Relaxed structures: BaBiO3

The amount of N in BaBiO3 was varied, by putting it in place of one O atom (3-fold site) in cells of 40 and 10 atoms. In each cell the atoms and the lattice relaxed.

N substituting for O (3-fold site) in BaBiO3 (C2/m), 4.17% N, relaxed in r2SCAN:
40
Lattice="3.5927 6.1493 -5.0497 3.5927 -6.1493 -5.0497 -10.618 0 0.0178" pbc="T T T"
Bi -3.42 0 -10.071
O -1.341 0 -9.104
Ba 3.606 0 -8.791
O -4.1 -1.581 -8.58
O 1.197 -1.514 -8.645
O 1.197 1.514 -8.645
O -4.1 1.581 -8.58
Bi 0.119 0 -7.54
O 4.319 -1.568 -6.509
O -1.063 -1.508 -6.546
O -1.063 1.508 -6.546
O 4.319 1.568 -6.509
Ba 1.845 -3.052 -6.341
Ba -3.471 0 -6.31
Ba 1.845 3.052 -6.341
O -3.757 -3.103 -6.012
N 1.572 0 -5.966
O -3.757 3.103 -6.012
Bi -1.717 -3.075 -5.052
Bi 3.529 0 -5.08
Bi -1.717 3.075 -5.052
O 0.338 -3.102 -4.059
O 0.338 3.102 -4.059
O -5.055 0 -4.05
Ba -5.272 -3.074 -3.749
Ba 0.004 0 -3.738
Ba -5.272 3.074 -3.749
O -2.437 -1.501 -3.585
O -2.437 1.501 -3.585
O -7.682 -1.574 -3.547
O -7.682 1.574 -3.547
Bi -8.81 -3.072 -2.508
Bi -3.527 0 -2.515
Bi -8.81 3.072 -2.508
O 0.682 -1.59 -1.494
O -4.636 -1.504 -1.477
O -4.636 1.504 -1.477
O 0.682 1.59 -1.494
Ba -7.037 0 -1.272
O -2.069 0 -0.969

N substituting for O (3-fold site) in BaBiO3 (C2/m), 4.17% N, relaxed in PBE:
40
Lattice="3.6256 6.2143 -5.1013 3.6256 -6.2143 -5.1013 -10.7144 0 0.0186" pbc="T T T"
Bi -3.451 0 -10.172
O -1.319 0 -9.244
Ba 3.643 0 -8.879
O 1.274 -1.536 -8.696
O 1.274 1.536 -8.696
O -4.092 -1.587 -8.643
O -4.092 1.587 -8.643
Bi 0.126 0 -7.618
O 4.291 -1.576 -6.613
O -1.101 -1.53 -6.63
O -1.101 1.53 -6.63
O 4.291 1.576 -6.613
Ba 1.871 -3.082 -6.416
Ba -3.485 0 -6.386
Ba 1.871 3.082 -6.416
O -3.819 -3.132 -6.021
O -3.819 3.132 -6.021
N 1.542 0 -5.95
Bi -1.73 -3.109 -5.101
Bi 3.564 0 -5.132
Bi -1.73 3.109 -5.101
O 0.366 -3.135 -4.157
O -5.096 0 -4.159
O 0.366 3.135 -4.157
Ba -5.329 -3.106 -3.771
Ba -5.329 3.106 -3.771
Ba -0.015 0 -3.748
O -7.705 -1.581 -3.565
O -2.417 -1.53 -3.609
O -2.417 1.53 -3.609
O -7.705 1.581 -3.565
Bi -8.892 -3.105 -2.534
Bi -3.559 0 -2.54
Bi -8.892 3.105 -2.534
O 0.645 -1.598 -1.531
O -4.726 -1.53 -1.514
O -4.726 1.53 -1.514
O 0.645 1.598 -1.531
Ba -7.095 0 -1.305
O -2.102 0 -0.928

N substituting for O (3-fold site) in BaBiO3 (C2/m), 16.7% N, relaxed in r2SCAN:
10
Lattice="5.2653 -3.0612 -0.0393 5.2653 3.0612 -0.0393 1.6731 -3.0612 4.9925" pbc="T T T"
O 1.903 0 1.002
Ba 6.981 0 1.225
O 4.572 -1.528 1.328
O 4.572 1.528 1.328
Bi 3.524 0 2.501
O 7.666 -1.528 3.537
O 2.401 -1.533 3.577
Ba 5.205 -3.061 3.713
N 10.235 -3.061 4.004
Bi 6.897 0 4.909

N substituting for O (3-fold site) in BaBiO3 (C2/m), 16.7% N, relaxed in PBE:
10
Lattice="5.3213 -3.0959 -0.0519 5.3213 3.0959 -0.0519 1.6793 -3.0959 5.0496" pbc="T T T"
O 1.974 0 0.936
Ba 7.039 0 1.243
O 4.678 -1.549 1.375
O 4.678 1.549 1.375
Bi 3.552 0 2.523
O 7.681 -1.549 3.519
O 2.36 -1.547 3.571
Ba 5.259 -3.096 3.736
N 10.285 -3.096 4.098
Bi 6.961 0 4.956
